Al3PAsBi (Imm2)

This crystal was modelled from In3PAsSb (Imm2; itself made from InAs by substitution) by replacing Sb by Bi, then replacing In by Al.

Method
The geometry is from PBEsol (VASP, 450 eV cutoff) under symmetry constraints. Single-point runs followed with TPSS (VASP). Values from the machine-learned potential MACE-MPA-0 follow a separate relaxation.

Computing times, on virtual CPUs of a shared server
Method | k-points | One run
PBEsol (VASP) | 6×6×6 | 55 s on 1 CPU
TPSS (VASP) | 6×6×6 | 3.8 min on 1 CPU
MACE-MPA-0 | n/a | under 1 s on 1 CPU
One run is the wall time to compute the 6-atom cell from scratch, at fixed geometry with those k-points, plus any analysis of its bands, orbitals and charges, which differs between methods.

Spin-orbit coupling is left out of the properties listed below, though the crystal holds Bi. The formation energy's elemental references include orthorhombic P.

Structure
The crystal is orthorhombic (Imm2). Its primitive cell in fractional coordinates:
a, b, c = 4.117, 4.119, 9.197 Å; α, β, γ = 77.06°, 77.07°, 90°
P 0.9937 0.9937 0.0126
As 0.3416 0.3416 0.3168
Al 0.4206 0.9206 0.1587
Al 0.762 0.262 0.4759
Al 0.0673 0.5673 0.8654
Bi 0.6647 0.6647 0.6705

Properties
Property | Method and value
Band gap (eV) | PBEsol gives 0.63, TPSS gives 0.78
Formation energy (eV/atom) | PBEsol gives −0.230, MACE-MPA-0 gives −0.279
Volume per atom (Å³) | PBEsol gives 24.65, MACE-MPA-0 gives 24.98
Bulk modulus (GPa) | MACE-MPA-0 gives 66
Harmonic-mean electron mass (m_e) | PBEsol gives 0.107
Highest TO phonon at Γ (cm⁻¹) | MACE-MPA-0 gives 384

In PBEsol the gap is direct; the conduction edge is mainly Al s and P s.

Stability
At 0 K, local-orbital LDA in the program CP2K finds no imaginary vibration at the zone centre.